Crystal record: RbInGeBr6 (P312)

This crystal was built from RbScGeBr6 (P312) by replacing Sc by In.

We optimised the atoms and lattice with plane-wave r2SCAN in our DFT code, keeping the symmetry. We then ran the hybrid HSE06 (our DFT code) on the result. For comparison we relaxed it with PBEsol (our DFT code) and the machine-learned potential PET-OMat-S.

Computing times, on virtual CPUs of a shared AMD EPYC server
Method | k-points | One run
r2SCAN (our DFT code) | 4×4×3 | 40 s on 1 CPU
PBEsol (our DFT code) | 4×4×3 | 29 s on 1 CPU
LAK (VASP) | 4×4×3 | not given
MS0 (VASP) | 4×4×3 | not given
HSE06 (our DFT code) | 2×2×2 | 37 s on 1 CPU
DD-RSH-CAM (VASP) | 2×2×2 | not given
PET-OMat-S | n/a | under 1 s on 1 CPU
One run is the wall time to compute the 9-atom cell from scratch, at fixed geometry with those k-points, plus any analysis of its bands, orbitals and charges, which differs between methods. One run of DD-RSH-CAM (VASP) leaves out the run for its permittivity.

The formation energy's elemental references include the Br2 molecule.

Trigonal, P312 (No. 149), with a = 7.130 Å, c = 7.626 Å
In 1d (1/3, 2/3, 1/2)
Ge 1f (2/3, 1/3, 1/2)
Br 6l (0.0128, 0.6388, 0.294)
Rb 1a (0, 0, 0)

Rb has 6 Br at 3.45 Å; In has 6 Br at 2.70 Å; Ge has 6 Br at 2.82 Å.

Band gap (eV): r2SCAN gives 2.54, HSE06 gives 3.08, PBEsol gives 2.07
Formation energy (eV/atom): r2SCAN gives −1.213, PBEsol gives −1.099, PET-OMat-S gives −1.121
Volume per atom (Å³): r2SCAN gives 37.30, PBEsol gives 36.43, PET-OMat-S gives 38.88
Bulk modulus (GPa): PBEsol gives 12, PET-OMat-S gives 11
Harmonic-mean electron mass (m_e): r2SCAN gives 0.844, PBEsol gives 0.755
Long-wavelength refractive index: r2SCAN gives 1.84, PBEsol gives 1.91
Shear modulus (GPa): PBEsol gives 4, PET-OMat-S gives 4
Debye temperature from elasticity (K): PBEsol gives 108, PET-OMat-S gives 105

In r2SCAN the gap is indirect; the valence edge is mainly Br p and Ge s; the conduction edge is mainly In s and Br p. The hybrid DD-RSH-CAM in the program VASP disagrees on the band gap, giving 4.32 eV.

At 0 K, r2SCAN finds a vibration that is very soft or unstable.